Relaxed structures: Co2FeSi

In Co2FeSi, every Fe atom was replaced by Mn or Ru. Each began in the structure of Co2FeSi, and the atoms and the lattice relaxed within its symmetry.

Co2FeSi (Fm-3m), spin-polarized, relaxed in PBEsol (Quantum ESPRESSO):
{"group": "Fm-3m", "cell": {"a": 5.551}, "sites": [["Co", "8c", 0.25, 0.25, 0.25], ["Fe", "4a", 0, 0, 0], ["Si", "4b", 0, 0, 0.5]]}

Co2RuSi (Fm-3m), held on the lattice of Co2FeSi, spin-polarized, relaxed in PBEsol (Quantum ESPRESSO):
{"group": "Fm-3m", "cell": {"a": 5.551}, "sites": [["Co", "8c", 0.25, 0.25, 0.25], ["Ru", "4a", 0, 0, 0], ["Si", "4b", 0, 0, 0.5]]}
